Monoclinic Ti2TaCu3 from first principles

This crystal was built from Ti2TaAl3 (P2/m; itself made from TiAl by substitution) by replacing Al by Cu.

PBEsol: plane-wave DFT (our DFT code), gave the structure
HSE06: hybrid DFT (our DFT code), relaxed for itself

Computing times, on virtual CPUs of a shared AMD EPYC server
Method | k-points | One run
PBEsol (our DFT code) | 8×13×6 | 43 s on 1 CPU
r2SCAN (our DFT code) | 8×13×6 | 85 s on 1 CPU
MS1 (VASP) | 8×13×6 | not given
HSE06 (our DFT code) | 7×11×5 | 55 s on 4 CPUs
HSE12+SOC (our DFT code) | 7×11×5 | 2.4 min on 16 CPUs
One run is the wall time to compute the 6-atom cell from scratch, at fixed geometry with those k-points, plus any analysis of its bands, orbitals and charges, which differs between methods.

The plasma energy is the unscreened one, from the bands' slopes on the Fermi surface, which was sampled on a fine grid of its own, and not on the k-mesh. It is not the plasmon's energy, which is shifted by transitions between bands. Among metals that have been measured, Drude fits to optical data mostly come within 10% of such values for simple and noble metals. They are up to about 40% lower for transition metals and their compounds, and lower still for strongly correlated ones. The mean over directions is a root mean square. Spin-orbit coupling can matter with Ta: in tests on metals with 5d elements, it lowered the plasma energy by 5% typically and 17% at most. The resistivity is only the part that phonons cause in a perfect, ordered crystal, by the Boltzmann equation with harmonic phonons and no thermal expansion. In tests, half of 74 compounds measured 1.1 to 2 times r2SCAN's value, or 1.2 to 2.1 times PBEsol's, in part from their defects. A quarter measured more, carbides often several times as much, and a few about a third less than was computed. Spin-orbit coupling is left out, and can matter with Ta: in tests with Ta, W, Re, Ir and Pt, leaving it out put the resistivity 4 to 36% low. With a mean free path under about 3 nm a real metal's resistivity begins to saturate. That is left out, and may be why PBEsol puts titanium's and vanadium's about 25% high. The mean over directions is the inverse of the mean conductivity, and is near a polycrystal's value. HSE06 tends to make a metal's bands too wide and its moments too large, so a GGA is often nearer to measurement.

The crystal is monoclinic (P2/m). Its primitive cell in POSCAR format:
Ti2TaCu3
1.0
4.6486 0 0.0121
0 2.7616 0
-0.1228 0 6.5318
Cu Ti Ta
3 2 1
Direct
0 0 0
0.6678 0 0.6633
0.3322 0 0.3367
0.1662 0.5 0.6681
0.8338 0.5 0.3319
0.5 0.5 0

Formation energy (eV/atom): PBEsol gives −0.005, HSE06 gives 0.098
Volume per atom (Å³): PBEsol gives 13.98, HSE06 gives 14.54
Resistivity from phonons at 300 K (mean over directions), in μΩ cm: PBEsol gives 26.9
Drude plasma energy (mean over directions), in eV: PBEsol gives 5.67

It has no band gap in PBEsol. It has none in HSE06 or HSE12+SOC either. The force field EAM has no result, as it relaxes the crystal to another structure.

At 0 K, PBEsol finds no imaginary vibration in a supercell of 180 atoms.